Relaxed structures: Co2Pt

Films of Co2Pt with (100) faces were cut to different thicknesses. Each has the bulk's composition, and bare surfaces. Indices refer to the conventional cell of the ordered crystal (Pnma). On the cubic axes of the simpler crystal in which Co and Pt aren't told apart, (100) is of the type {110}. The in-plane lattice was held at the bulk's, and all atoms relaxed.

The (100) surface of Co2Pt (Pnma), 5.1 Å film, spin-polarized, relaxed in r2SCAN:
12
Lattice="3.7416 0 0 0 7.7447 0 0 0 16.9496" pbc="T T F"
Pt 2.806 4.714 6.501
Co 2.806 1.758 6.765
Co 2.806 7.158 6.853
Pt 0.935 3.169 7.565
Co 0.935 0.584 7.823
Co 0.935 5.851 7.81
Co 2.806 1.979 9.14
Co 2.806 4.456 9.126
Pt 2.806 7.041 9.385
Co 0.935 3.286 10.096
Co 0.935 5.63 10.185
Pt 0.935 0.842 10.448

The (100) surface of Co2Pt (Pnma), 5.1 Å film, spin-polarized, relaxed in PBEsol:
12
Lattice="3.6806 0 0 0 7.7006 0 0 0 16.9496" pbc="T T F"
Pt 2.76 4.662 6.538
Co 2.76 1.734 6.785
Co 2.76 7.113 6.823
Pt 0.92 3.15 7.647
Co 0.92 0.604 7.817
Co 0.92 5.838 7.795
Co 2.76 4.454 9.132
Co 2.76 1.988 9.155
Pt 2.76 7.001 9.303
Co 0.92 3.263 10.126
Co 0.92 5.585 10.165
Pt 0.92 0.812 10.412

The (100) surface of Co2Pt (Pnma), 7.7 Å film, spin-polarized, relaxed in r2SCAN:
18
Lattice="3.7416 0 0 0 7.7447 0 0 0 19.5227" pbc="T T F"
Pt 2.806 4.62 6.536
Co 2.806 7.116 6.673
Co 2.806 1.794 6.798
Co 0.935 0.593 7.743
Co 0.935 5.847 7.738
Pt 0.935 3.176 7.77
Pt 2.806 7.053 9.105
Co 2.806 2.017 9.205
Co 2.806 4.476 9.151
Co 0.935 5.728 10.317
Pt 0.935 0.691 10.418
Co 0.935 3.269 10.372
Co 2.806 1.898 11.785
Pt 2.806 4.569 11.753
Co 2.806 7.152 11.78
Co 0.935 5.95 12.725
Co 0.935 0.628 12.85
Pt 0.935 3.125 12.986

The (100) surface of Co2Pt (Pnma), 7.7 Å film, spin-polarized, relaxed in PBEsol:
18
Lattice="3.6806 0 0 0 7.7006 0 0 0 19.5227" pbc="T T F"
Pt 2.76 4.586 6.573
Co 2.76 7.098 6.681
Co 2.76 1.768 6.804
Co 0.92 5.824 7.746
Co 0.92 0.598 7.752
Pt 0.92 3.156 7.818
Co 2.76 4.456 9.149
Pt 2.76 6.993 9.106
Co 2.76 1.986 9.17
Pt 0.92 0.707 10.417
Co 0.92 3.245 10.373
Co 0.92 5.714 10.353
Pt 2.76 4.545 11.705
Co 2.76 1.876 11.777
Co 2.76 7.103 11.77
Co 0.92 5.933 12.719
Co 0.92 0.603 12.841
Pt 0.92 3.115 12.95

The (100) surface of Co2Pt (Pnma), 10.3 Å film, spin-polarized, relaxed in r2SCAN:
24
Lattice="3.7416 0 0 0 7.7447 0 0 0 22.0957" pbc="T T F"
Pt 2.806 4.654 6.49
Co 2.806 7.125 6.692
Co 2.806 1.763 6.788
Pt 0.935 3.177 7.704
Co 0.935 0.59 7.765
Co 0.935 5.821 7.755
Co 2.806 4.483 9.06
Pt 2.806 7.064 9.136
Co 2.806 2.02 9.189
Co 0.935 3.273 10.296
Co 0.935 5.79 10.376
Pt 0.935 0.708 10.493
Pt 2.806 4.58 11.602
Co 2.806 1.918 11.72
Co 2.806 7.146 11.8
Co 0.935 5.892 12.907
Co 0.935 0.611 13.036
Pt 0.935 3.191 12.96
Co 2.806 1.949 14.341
Co 2.806 4.462 14.33
Pt 2.806 7.049 14.392
Co 0.935 5.636 15.308
Co 0.935 3.253 15.403
Pt 0.935 0.781 15.605

The (100) surface of Co2Pt (Pnma), 10.3 Å film, spin-polarized, relaxed in PBEsol:
24
Lattice="3.6806 0 0 0 7.7006 0 0 0 22.0957" pbc="T T F"
Pt 2.76 4.603 6.558
Co 2.76 7.107 6.692
Co 2.76 1.763 6.794
Co 0.92 0.607 7.757
Pt 0.92 3.158 7.789
Co 0.92 5.828 7.772
Co 2.76 4.463 9.12
Pt 2.76 7.011 9.126
Co 2.76 1.99 9.173
Co 0.92 3.241 10.341
Co 0.92 5.73 10.344
Pt 0.92 0.702 10.472
Pt 2.76 4.553 11.624
Co 2.76 1.88 11.751
Co 2.76 7.091 11.755
Co 0.92 5.84 12.922
Co 0.92 0.613 12.975
Pt 0.92 3.16 12.969
Co 2.76 1.978 14.324
Co 2.76 4.457 14.339
Pt 2.76 7.009 14.306
Co 0.92 5.614 15.301
Co 0.92 3.257 15.403
Pt 0.92 0.753 15.538
